Crystal record: Sn4HgSe2Te3 (R3m)

Sn4HgSe2Te3 was built from Pb4CdSe2Te3 (R3m; itself made from PbTe by substitution) by replacing Pb by Sn, then replacing Cd by Hg.

r2SCAN: meta-GGA DFT (VASP), gave the structure
PBEsol: plane-wave DFT (VASP), relaxed for itself
PET-OMAD-S: machine-learned potential, relaxed for itself

Computing times, on virtual CPUs of a shared Intel Xeon server
Method | k-points | One run
r2SCAN (VASP) | 8×8×8 | 3.7 min on 12 CPUs
PBEsol (VASP) | 8×8×8 | 2.8 min on 4 CPUs
MS1 (VASP) | 8×8×8 | 4.9 min on 6 CPUs
PET-OMAD-S | n/a | under 1 s on 1 CPU
One run is the wall time to compute the 10-atom cell from scratch, at fixed geometry with those k-points, plus any analysis of its bands, orbitals and charges, which differs between methods.

A machine-learned potential finds that this structure, once disturbed, distorts and gains at least 17 meV per atom. The density of states is a broadened average over interpolated bands, and can be 20% or more from the value at the Fermi level itself.

{"space_group": "R3m (No. 160, hexagonal axes)", "abc_angstrom": [4.393, 4.393, 52.932], "angles": [90, 90, 120], "sites": [["Se", "3a", 0, 0, 0.9968], ["Se", "3a", 0, 0, 0.2009], ["Hg", "3a", 0, 0, 0.901], ["Te", "3a", 0, 0, 0.3969], ["Te", "3a", 0, 0, 0.8016], ["Te", "3a", 0, 0, 0.5981], ["Sn", "3a", 0, 0, 0.6963], ["Sn", "3a", 0, 0, 0.1014], ["Sn", "3a", 0, 0, 0.5065], ["Sn", "3a", 0, 0, 0.3005]]}

At 0 K, PET-OMAD-S finds almost no stiffness against one strain.

Property | r2SCAN | PBEsol | PET-OMAD-S
Formation energy (eV/atom) | −0.262 | −0.286 | −0.296
Volume per atom (Å³) | 29.49 | 28.27 | 28.18
Density of states at E_F (states/eV per atom) | 0.13 | 0.18 | n/a

It has no band gap in r2SCAN.